Relaxed structures: Cu3N

One point defect at a time was put into Cu3N: N vacancy; Cu vacancy. The perfect cell has 32 atoms. Its lattice was held, and the atoms relaxed.

Cu3N (Pm-3m), relaxed in PBEsol (Quantum ESPRESSO):
{"group": "Pm-3m", "cell": {"a": 3.765}, "sites": [["Cu", "3d", 0, 0, 0.5], ["N", "1a", 0, 0, 0]]}

A neutral N vacancy in Cu3N (Pm-3m), 32-atom cell, relaxed in PBEsol (Quantum ESPRESSO):
{"group": "Pm-3m", "cell": {"a": 7.53}, "sites": [["Cu", "6e", 0, 0, 0.2358], ["Cu", "6f", 0.25, 0.5, 0.5], ["Cu", "12h", 0, 0.2487, 0.5], ["N", "1b", 0.5, 0.5, 0.5], ["N", "3c", 0, 0.5, 0.5], ["N", "3d", 0, 0, 0.5]]}

A neutral Cu vacancy in Cu3N (Pm-3m), 32-atom cell, relaxed in PBEsol (Quantum ESPRESSO):
{"group": "P4/mmm", "cell": {"a": 7.53, "c": 7.53}, "sites": [["Cu", "1b", 0, 0, 0.5], ["Cu", "1c", 0.5, 0.5, 0], ["Cu", "1d", 0.5, 0.5, 0.5], ["Cu", "2e", 0, 0.5, 0.5], ["Cu", "2f", 0, 0.5, 0], ["Cu", "8s", 0, 0.2469, 0.242], ["Cu", "8t", 0.2496, 0.5, 0.2499], ["N", "2g", 0, 0, 0.2517], ["N", "2h", 0.5, 0.5, 0.25], ["N", "4i", 0, 0.5, 0.2498]]}
